Relaxed structures: ScN

The amount of Mg in ScN was varied, by putting it in place of one Sc atom in cells of 54, 32 and 16 atoms. In each cell the atoms and the lattice relaxed.

Mg substituting for Sc in ScN (F-43m), 3.7% Mg, spin-polarized, relaxed in PBEsol (Quantum ESPRESSO):
{"group": "F-43m", "cell": {"a": 14.512}, "sites": [["Mg", "4a", 0, 0, 0], ["N", "4d", 0.25, 0.25, 0.75], ["N", "16e", 0.0833, 0.0833, 0.4167], ["N", "16e", 0.085, 0.085, 0.085], ["N", "24g", 0.0833, 0.25, 0.25], ["N", "48h", 0.0832, 0.0832, 0.7496], ["Sc", "16e", 0.1666, 0.1666, 0.6666], ["Sc", "16e", 0.1667, 0.1667, 0.3333], ["Sc", "24f", 0, 0, 0.3332], ["Sc", "48h", 0.0003, 0.166, 0.166]]}

Mg substituting for Sc in ScN (F-43m), 6.25% Mg, relaxed in PBEsol (Quantum ESPRESSO):
{"group": "I-43m", "cell": {"a": 9.67}, "sites": [["Mg", "2a", 0, 0, 0], ["N", "8c", 0.1275, 0.1275, 0.8725], ["N", "24g", 0.1246, 0.3751, 0.6249], ["Sc", "6b", 0, 0, 0.5], ["Sc", "24g", 0.0004, 0.2491, 0.7509]]}

Mg substituting for Sc in ScN (F-43m), 12.5% Mg, spin-polarized, relaxed in PBEsol (Quantum ESPRESSO):
{"group": "F-43m", "cell": {"a": 9.665}, "sites": [["Mg", "4a", 0, 0, 0], ["N", "16e", 0.1247, 0.1247, 0.6247], ["N", "16e", 0.1272, 0.1272, 0.1272], ["Sc", "4b", 0, 0, 0.5], ["Sc", "24g", 0.0008, 0.25, 0.25]]}
